Relaxed structures: YScIn2N4

In YScIn2N4, every Y atom was replaced by Al or Ga. Each began in the structure of YScIn2N4, and the atoms and the lattice relaxed within its symmetry.

AlScIn2N4 (Cm), relaxed in r2SCAN (VASP):
{"group": "Cm", "cell": {"a": 10.503, "b": 3.177, "c": 5.51, "beta": 99.98}, "sites": [["Al", "2a", 0.252, 0, 0.7513], ["In", "2a", 0.0011, 0, 0.9962], ["In", "2a", 0.2493, 0.5, 0.2515], ["N", "2a", 0.1245, 0, 0.4001], ["N", "2a", 0.1367, 0.5, 0.8594], ["N", "2a", 0.3658, 0.5, 0.6322], ["N", "2a", 0.37, 0, 0.1023], ["Sc", "2a", 0.0006, 0.5, 0.5069]]}

AlScIn2N4 (Cm), relaxed in PBEsol (Quantum ESPRESSO):
{"group": "Cm", "cell": {"a": 10.464, "b": 3.168, "c": 5.491, "beta": 99.92}, "sites": [["Al", "2a", 0.2522, 0, 0.7508], ["In", "2a", 0.0016, 0, 0.9963], ["In", "2a", 0.2488, 0.5, 0.2516], ["N", "2a", 0.1238, 0, 0.4022], ["N", "2a", 0.1367, 0.5, 0.8584], ["N", "2a", 0.3666, 0.5, 0.6314], ["N", "2a", 0.3704, 0, 0.1029], ["Sc", "2a", 0, 0.5, 0.5065]]}
